Relaxed structures: CdGeAs2

Films of CdGeAs2 with (110) faces were cut to different thicknesses. Each has the bulk's composition, and bare surfaces. Indices refer to the conventional cell of the ordered crystal (I-42d). The in-plane lattice was held at the bulk's, and all atoms relaxed.

CdGeAs2 (I-42d), relaxed in LDA (CP2K):
{"group": "I-42d", "cell": {"a": 5.889, "c": 11.224}, "sites": [["As", "8d", 0.2241, 0.25, 0.625], ["Cd", "4a", 0, 0, 0], ["Ge", "4b", 0, 0, 0.5]]}

The (110) surface of CdGeAs2 (I-42d), 4.2 Å film, relaxed in r2SCAN (our DFT code):
8
Lattice="7.0567 0.0254 0 -2.0116 6.7639 0 0 0 15.3135" pbc="T T F"
As 1.28 4.451 6.036
As 5.687 0.88 6.683
Ge 1.575 6.484 7.171
Cd -0.718 3.449 7.396
Cd 2.81 3.462 7.917
Ge 5.103 6.496 8.143
As 2.158 0.867 8.63
As 4.808 4.463 9.277

The (110) surface of CdGeAs2 (I-42d), 4.2 Å film, relaxed in r2SCAN+D3(BJ)-ATM (our DFT code):
8
Lattice="7.0255 0.0277 0 -2.0004 6.7347 0 0 0 15.3135" pbc="T T F"
As 1.273 4.432 6.03
As 5.671 0.878 6.666
Ge 1.569 6.463 7.162
Cd -0.72 3.429 7.393
Cd 2.793 3.443 7.921
Ge 5.082 6.477 8.152
As 2.159 0.864 8.647
As 4.785 4.446 9.284

The (110) surface of CdGeAs2 (I-42d), 4.2 Å film, relaxed in LDA (CP2K):
8
Lattice="6.988 -0.0049 0 -2.0208 6.6894 0 0 0 15.3135" pbc="T T F"
As 1.232 4.388 6.057
As 5.645 0.856 6.668
Ge 1.547 6.4 7.196
Cd -0.742 3.398 7.408
Cd 2.752 3.396 7.906
Ge 5.041 6.398 8.118
As 2.151 0.859 8.646
As 4.726 4.385 9.256

The (110) surface of CdGeAs2 (I-42d), 8.4 Å film, relaxed in r2SCAN (our DFT code):
16
Lattice="7.0567 0.0254 0 -2.0116 6.7639 0 0 0 19.5158" pbc="T T F"
As 1.46 4.404 6.093
As 5.861 0.635 6.542
Cd -0.721 3.231 6.98
Ge 1.646 6.492 7.105
Cd 2.387 3.617 8.505
Ge 6.962 0.088 8.649
As 2.223 0.917 8.632
As 4.896 4.404 8.857
As 5.902 1.022 10.659
Ge 5.957 3.47 10.866
As 1.217 4.299 10.884
Cd 3.393 0.235 11.011
Ge 2.652 3.11 12.411
Cd -1.727 6.613 12.536
As 4.855 4.017 12.973
As 2.466 1.022 13.423

The (110) surface of CdGeAs2 (I-42d), 8.4 Å film, relaxed in r2SCAN+D3(BJ)-ATM (our DFT code):
16
Lattice="7.0255 0.0277 0 -2.0004 6.7347 0 0 0 19.5158" pbc="T T F"
As 1.459 4.383 6.093
As 5.842 0.638 6.539
Cd -0.719 3.222 6.987
Ge 1.641 6.472 7.097
Cd 2.376 3.592 8.506
Ge 6.929 0.093 8.649
As 2.215 0.91 8.639
As 4.872 4.388 8.862
As 5.872 1.021 10.653
Ge 5.929 3.46 10.867
As 1.215 4.278 10.877
Cd 3.376 0.224 11.01
Ge 2.641 3.104 12.418
Cd -1.72 6.589 12.528
As 4.842 4.005 12.977
As 2.459 1.015 13.423

The (110) surface of CdGeAs2 (I-42d), 8.4 Å film, relaxed in LDA (CP2K):
16
Lattice="6.988 -0.0049 0 -2.0208 6.6894 0 0 0 19.5158" pbc="T T F"
As 1.442 4.349 6.136
As 5.805 0.607 6.583
Cd -0.703 3.188 7.028
Ge 1.6 6.417 7.167
Cd 2.336 3.56 8.518
Ge 6.883 0.051 8.676
As 2.192 0.909 8.68
As 4.819 4.309 8.843
As 5.829 0.964 10.673
Ge 5.872 3.396 10.84
As 1.181 4.254 10.835
Cd 3.346 0.215 10.998
Ge 2.61 3.072 12.349
Cd -1.713 6.533 12.488
As 4.795 3.952 12.933
As 2.453 1.004 13.379

The (110) surface of CdGeAs2 (I-42d), 12.6 Å film, relaxed in r2SCAN (our DFT code):
24
Lattice="7.0567 0.0254 0 -2.0116 6.7639 0 0 0 23.718" pbc="T T F"
As 1.495 4.341 6.064
As 5.903 0.617 6.577
Cd -0.7 3.226 6.997
Ge 1.688 6.433 7.059
As 2.269 0.888 8.549
Cd 2.413 3.571 8.481
Ge 7.012 0.083 8.685
As 4.906 4.405 8.877
As 5.936 1.023 10.691
Cd 3.476 0.072 10.81
As 1.243 4.185 10.831
Ge 5.966 3.469 10.873
Ge 2.437 3.456 12.845
Cd 7.004 0.084 12.908
As 4.771 4.198 12.887
As 2.408 1.01 13.027
As 1.378 4.393 14.841
Ge 3.484 0.071 15.033
As 5.797 0.9 15.169
Cd 5.941 3.584 15.237
Cd 2.828 3.239 16.721
Ge -1.841 6.421 16.659
As 2.375 0.604 17.141
As 5.023 4.353 17.654

The (110) surface of CdGeAs2 (I-42d), 12.6 Å film, relaxed in r2SCAN+D3(BJ)-ATM (our DFT code):
24
Lattice="7.0255 0.0277 0 -2.0004 6.7347 0 0 0 23.718" pbc="T T F"
As 1.494 4.318 6.072
As 5.886 0.62 6.58
Cd -0.699 3.218 7.013
Ge 1.683 6.413 7.058
Cd 2.4 3.546 8.492
As 2.262 0.88 8.564
Ge 6.98 0.088 8.69
As 4.88 4.389 8.889
As 5.909 1.022 10.691
Cd 3.461 0.071 10.82
As 1.239 4.168 10.831
Ge 5.939 3.458 10.878
Ge 2.426 3.444 12.84
Cd 6.973 0.085 12.898
As 4.752 4.182 12.887
As 2.396 1.009 13.027
As 1.367 4.375 14.829
Ge 3.467 0.074 15.028
As 5.775 0.894 15.154
Cd 5.913 3.56 15.227
Cd 2.814 3.232 16.705
Ge -1.829 6.399 16.66
As 2.373 0.606 17.138
As 5.007 4.331 17.646

The (110) surface of CdGeAs2 (I-42d), 12.6 Å film, relaxed in LDA (CP2K):
24
Lattice="6.988 -0.0049 0 -2.0208 6.6894 0 0 0 23.718" pbc="T T F"
As 1.47 4.284 6.14
As 5.853 0.593 6.653
Cd -0.686 3.188 7.088
Ge 1.645 6.359 7.154
Cd 2.362 3.522 8.523
As 2.246 0.885 8.625
Ge 6.944 0.051 8.743
As 4.827 4.317 8.906
As 5.868 0.97 10.728
Cd 3.445 0.045 10.819
As 1.21 4.13 10.828
Ge 5.88 3.396 10.89
Ge 2.386 3.398 12.828
Cd 6.939 0.043 12.899
As 4.704 4.128 12.89
As 2.374 0.972 12.99
As 1.333 4.319 14.812
Ge 3.45 0.054 14.976
As 5.74 0.883 15.093
Cd 5.856 3.52 15.195
Cd 2.808 3.185 16.63
Ge -1.849 6.361 16.564
As 2.359 0.595 17.065
As 4.964 4.282 17.578

The (110) surface of CdGeAs2 (I-42d), 16.8 Å film, relaxed in r2SCAN (our DFT code):
32
Lattice="7.0567 0.0254 0 -2.0116 6.7639 0 0 0 27.9203" pbc="T T F"
As 1.53 4.327 6.068
As 5.923 0.595 6.546
Cd -0.671 3.197 6.96
Ge 1.708 6.425 7.053
Cd 2.424 3.562 8.503
As 2.285 0.873 8.551
Ge 7.03 0.059 8.654
As 4.931 4.38 8.827
As 5.956 0.996 10.658
Cd 3.482 0.077 10.828
Ge 5.985 3.438 10.818
As 1.256 4.186 10.856
As 4.793 4.185 12.81
Cd 7.006 0.052 12.88
Ge 2.462 3.464 12.874
As 2.396 1.022 13.048
As 1.39 4.404 14.872
Ge 3.467 0.082 15.046
Cd 6 3.434 15.04
As 5.799 0.803 15.111
Ge 6.991 0.056 17.103
As 2.262 0.804 17.064
Cd 2.476 3.459 17.092
As 4.95 4.378 17.263
As 5.937 0.998 19.093
Ge 6.025 3.441 19.266
Cd 3.43 0.18 19.417
As 1.279 4.255 19.37
Ge 2.714 3.043 20.867
Cd -1.677 6.579 20.961
As 4.918 3.977 21.375
As 2.536 0.945 21.853

The (110) surface of CdGeAs2 (I-42d), 16.8 Å film, relaxed in r2SCAN+D3(BJ)-ATM (our DFT code):
32
Lattice="7.0255 0.0277 0 -2.0004 6.7347 0 0 0 27.9203" pbc="T T F"
As 1.53 4.303 6.084
As 5.907 0.596 6.557
Cd -0.669 3.187 6.982
Ge 1.705 6.403 7.061
Cd 2.411 3.538 8.524
As 2.278 0.867 8.572
Ge 6.999 0.063 8.668
As 4.906 4.363 8.846
As 5.929 0.995 10.666
Cd 3.466 0.078 10.845
Ge 5.958 3.427 10.829
As 1.251 4.169 10.865
As 4.773 4.17 12.816
Cd 6.974 0.054 12.881
Ge 2.45 3.452 12.876
As 2.383 1.02 13.053
As 1.383 4.387 14.867
Ge 3.451 0.085 15.044
Cd 5.974 3.422 15.039
As 5.773 0.802 15.105
Ge 6.959 0.059 17.091
As 2.252 0.802 17.056
Cd 2.466 3.445 17.076
As 4.929 4.362 17.254
As 5.906 0.996 19.074
Ge 5.998 3.431 19.252
As 1.278 4.234 19.348
Cd 3.412 0.171 19.397
Ge 2.705 3.036 20.859
Cd -1.669 6.555 20.939
As 4.907 3.963 21.363
As 2.531 0.936 21.837

The (110) surface of CdGeAs2 (I-42d), 16.8 Å film, relaxed in LDA (CP2K):
32
Lattice="6.988 -0.0049 0 -2.0208 6.6894 0 0 0 27.9203" pbc="T T F"
As 1.509 4.274 6.178
As 5.873 0.57 6.652
Cd -0.656 3.159 7.078
Ge 1.665 6.354 7.181
Cd 2.375 3.515 8.58
Ge 6.961 0.028 8.743
As 2.261 0.873 8.663
As 4.854 4.293 8.885
As 5.885 0.945 10.725
Cd 3.448 0.052 10.877
Ge 5.903 3.367 10.862
As 1.226 4.132 10.887
As 4.732 4.117 12.838
Cd 6.939 0.016 12.9
Ge 2.42 3.407 12.887
As 2.361 0.985 13.053
As 1.351 4.33 14.867
Ge 3.43 0.062 15.034
Cd 5.928 3.36 15.02
As 5.742 0.773 15.083
As 2.236 0.787 17.033
Cd 2.438 3.397 17.043
Ge 6.913 0.022 17.058
As 4.875 4.29 17.195
As 5.864 0.948 19.035
Ge 5.951 3.373 19.177
Cd 3.385 0.17 19.341
As 1.251 4.218 19.257
Ge 2.676 3.009 20.739
Cd -1.666 6.504 20.842
As 4.863 3.915 21.268
As 2.519 0.929 21.742
